Relaxed structures: Bi2Sb2SeTe5

The amount of Pb in Bi2Sb2SeTe5 was varied, by putting it in place of one Bi atom (site 1 of 2) in cells of 30 and 20 atoms. In each cell the atoms and the lattice relaxed.

Pb substituting for Bi (site 1 of 2) in Bi2Sb2SeTe5 (R3m), 16.7% Pb, relaxed in PBE+D3(BJ) (VASP):
30
Lattice="-6.4245 -3.7092 -0.0122 6.4185 -3.6988 0.0061 2.1692 1.2524 19.8003" pbc="T T T"
Bi -4.287 -2.479 2.003
Pb -0.005 -2.471 1.962
Bi 4.272 -2.467 2.015
Te -0.012 -4.98 3.792
Te 4.238 -4.921 3.798
Te 2.155 -1.224 3.807
Te -2.112 -3.688 6.352
Te 2.153 -3.685 6.356
Te 0.022 0.005 6.356
Sb -4.269 -2.465 8.066
Sb 0.011 -2.462 8.08
Sb 4.292 -2.458 8.078
Te 0.009 -4.935 10.064
Te 4.287 -4.926 10.071
Te 2.156 -1.223 10.072
Sb -2.143 -3.706 12
Sb 2.139 -3.704 12.007
Sb 6.418 -3.696 12.013
Se -4.277 -2.469 13.443
Se 0.002 -2.467 13.447
Se 4.285 -2.463 13.456
Te 0.038 -4.912 15.822
Te -2.097 -1.213 15.822
Te 2.185 -1.207 15.809
Bi -2.109 -3.686 17.615
Bi 2.176 -3.673 17.614
Bi 0.045 0.019 17.614
Te 2.162 -6.126 19.689
Te 0.005 -2.465 19.683
Te 4.332 -2.465 19.696

Pb substituting for Bi (site 1 of 2) in Bi2Sb2SeTe5 (R3m), 25% Pb, relaxed in PBE+D3(BJ) (VASP):
20
Lattice="4.2678 0 0 -2.1339 -3.696 0 0 -2.464 -39.5771" pbc="T T T"
Pb 0 -4.928 -37.518
Te 2.134 -3.696 -35.692
Te 0 -2.464 -33.291
Sb 0 -4.928 -31.587
Te 2.134 -3.696 -29.53
Sb 0 -2.464 -27.624
Se 0 -4.928 -26.139
Te 2.134 -3.696 -23.786
Bi 0 -2.464 -22.001
Te 0 -4.928 -19.881
Bi 2.134 -3.696 -17.828
Te 0 -2.464 -16.015
Te 2.134 -1.232 -13.426
Sb 2.134 -3.696 -11.695
Te 0 -2.464 -9.726
Sb 2.134 -1.232 -7.761
Se 2.134 -3.696 -6.32
Te 0 -2.464 -3.944
Bi 2.134 -1.232 -2.119
Te 2.134 -3.696 -0.1
